Relaxed structures: Ga2AsBi

One point defect at a time was put into Ga2AsBi: As vacancy; As-on-Bi antisite. The perfect cell has 32 atoms. Its lattice was held, and the atoms relaxed.

A neutral As vacancy in Ga2AsBi (P-4m2), 32-atom cell, relaxed in PBE (GPAW):
{"group": "I-42m", "cell": {"a": 12.191, "c": 12.241}, "sites": [["As", "2b", 0, 0, 0.5], ["As", "4c", 0, 0.5, 0], ["As", "8i", 0.2487, 0.2487, 0.5004], ["Bi", "16j", 0.0109, 0.2393, 0.2391], ["Ga", "8i", 0.1051, 0.1051, 0.0633], ["Ga", "8i", 0.1239, 0.1239, 0.6186], ["Ga", "16j", 0.1256, 0.3724, 0.8846]]}

A neutral As-on-Bi antisite in Ga2AsBi (P-4m2), 32-atom cell, relaxed in PBE (GPAW):
{"group": "I-42m", "cell": {"a": 12.191, "c": 12.241}, "sites": [["As", "2b", 0, 0, 0.5], ["As", "16j", 0.0004, 0.2474, 0.2538], ["Bi", "2a", 0, 0, 0], ["Bi", "4c", 0, 0.5, 0], ["Bi", "8i", 0.249, 0.249, 0.5002], ["Ga", "8i", 0.1174, 0.1174, 0.6259], ["Ga", "8i", 0.1255, 0.1255, 0.1383], ["Ga", "16j", 0.1247, 0.3728, 0.8619]]}
